Magnetic moments of K2Mn2O3F2 (C2/m)

The starting structure is that of K2Al2O3F2 (C2/m), with Al replaced by Mn.

VASP relaxed the atoms and the lattice in PBE+U, with PBE PAW potentials (O, F, K_sv, Mn_pv), a 520 eV cutoff, Gaussian smearing of 0.05 eV, U = 3.9 eV on Mn d and 4×4×4 k-points along the computed cell's own vectors. r2SCAN was run once at that geometry, with no U, from the same starting spins. The spins are collinear and spin–orbit coupling is left out, so no moment has an orbital part. An atom's moment is the part within a sphere round it, so the atoms' moments needn't add up to the cell's. In a test, such moments on V to Ni lay typically 0.2 to 0.4 μB from measured ordered moments. In a test, a search of spin orders like the one below ended with antiparallel spins for three in four known antiferromagnets, and with parallel ones for seven in eight ferromagnets.

Computing times, on virtual CPUs of a shared Intel Xeon server
Method | k-points | Work | Runs | Total CPU time
PBE+U (VASP) | 4×4×4 | 1 cell of 18 atoms, relaxed | 11 | 10 h
r2SCAN (VASP) | 4×4×4 | 1 cell of 18 atoms, fixed geometry | 1 | 2 h
A total includes any relaxation, mostly from another method's geometry, and further runs for band edges, spin states, other properties or references, whose cells and meshes can differ.

A machine-learned potential finds that the relaxed structure, once disturbed, distorts and gains about 17 meV per atom or more. In a metal, r2SCAN tends to overstate moments. The PBE+U formation energy is against the pure elements, each relaxed by the same method but with no U on Mn. It includes the fitted corrections of Wang et al. (2021) that the Materials Project uses: −0.687 eV for each O, −0.462 eV for each F and −1.668 eV for each Mn. In a test on known compounds, such values lay typically 0.05 eV per atom from measured enthalpies, and over 0.18 in one case of ten. It doesn't show whether the crystal is stable against other compounds.

The crystal is monoclinic, C2/m (No. 12), with a = 11.997 Å, b = 8.554 Å, c = 6.502 Å, β = 91.4°. These and the sites are of the conventional cell, and the computed one has 18 atoms.

Element | Site | Position | Spin moment in PBE+U (μB) | Spin moment in r2SCAN (μB)
O | 4e | 1/4, 1/4, 0 | −0.12 | −0.02
O | 4i | 0.1051, 0, 0.2343 | −0.12 | −0.02
O | 4g | 0, 0.2845, 0 | −0.10 | 0.00
F | 8j | 0.1370, 0.3196, 0.4188 | 0.04 | 0.06
K | 4i | 0.1747, 0, 0.6432 | 0.00 | 0.00
K | 4i | 0.4119, 0, 0.2690 | 0.00 | 0.00
Mn | 8j | 0.1234, 0.2063, 0.1499 | 3.98 | 3.77

Net spin moment of the 18-atom cell: PBE+U gives 16.00 μB, r2SCAN gives 16.00 μB
Formation energy: PBE+U gives −2.219 eV/atom
Volume: PBE+U gives 18.53 Å³ per atom

In PBE+U the state given has parallel spins, and no gap or one of under 0.1 eV. Its spins started with sizes of 5 μB on Mn. The crystal was first relaxed from a start with parallel spins, and two other patterns of signs were then tried at that geometry. The first state is the one given. The nearest other had antiparallel spins that cancel, and lay 154 meV per atom of Mn above it. An order that wasn't tried may lie lower. The relaxation kept the symmetry of the atoms and their starting spins. Any distortions of under 0.02 Å were then averaged out.